K2CdSnS4 (C2)

The starting structure is a calculated one from the Alexandria database (agm002182734).

How was it computed?
r2SCAN: meta-GGA DFT (our DFT code), gave the structure
HSE06: hybrid DFT (our DFT code), at the r2SCAN geometry
PBEsol: plane-wave DFT (our DFT code), relaxed for itself

Computing times, on virtual CPUs of a shared AMD EPYC server
Method | k-points | One run
r2SCAN (our DFT code) | 5×5×5 | 81 s on 1 CPU
PBEsol (our DFT code) | 5×5×5 | 53 s on 1 CPU
r2SCAN+D3(BJ)-ATM (our DFT code) | 5×5×5 | 42 s on 1 CPU
TASK (GPAW) | 5×5×5 | not given
HSE06 (our DFT code) | 3×3×3 | 56 s on 1 CPU
RS-DDH (our DFT code) | 3×3×3 | 58 s on 1 CPU
One run is the wall time to compute the 8-atom cell from scratch, at fixed geometry with those k-points, plus any analysis of its bands, orbitals and charges, which differs between methods. One run of RS-DDH (our DFT code) leaves out the run for its permittivity.

The formation energy's elemental references include the S8 molecule.

What does the calculation predict?
Property | r2SCAN | HSE06 | PBEsol
Band gap (eV) | 2.41 | 2.96 | 1.89
Formation energy (eV/atom) | −1.044 | n/a | −0.869
Volume per atom (Å³) | 28.67 | n/a | 27.97
Mean static permittivity | 8.7 | n/a | 9.5
Bulk modulus (GPa) | n/a | n/a | 23
Harmonic-mean electron mass (m_e) | 0.376 | n/a | 0.338

In r2SCAN the gap is direct; the valence edge is mainly S p. TASK in the program GPAW disagrees on the harmonic-mean electron mass, giving 0.697 m_e.

What is known of its stability?
At 0 K, r2SCAN finds no imaginary vibration at the zone centre.

Where are the atoms?
The crystal is monoclinic (C2). Its primitive cell in JSON:
{"lattice_angstrom": [[-4.458, -3.1933, 3.5896], [4.458, -3.1933, 3.5896], [0.0, 7.1852, -0.0208]], "species": ["S", "S", "S", "S", "K", "K", "Cd", "Sn"], "fractional": [[0.7208, 0.6324, 0.4413], [0.3676, 0.2792, 0.5587], [0.0384, 0.4104, 0.9006], [0.5896, 0.9616, 0.0994], [0.0054, 0.9946, 0.0], [0.2303, 0.7697, 0.5], [0.4582, 0.5418, 0.0], [0.6948, 0.3052, 0.5]]}

K has 6 S at 3.04 to 3.55 Å; Cd has 4 S at 2.52 to 2.58 Å; Sn has 4 S at 2.41 Å.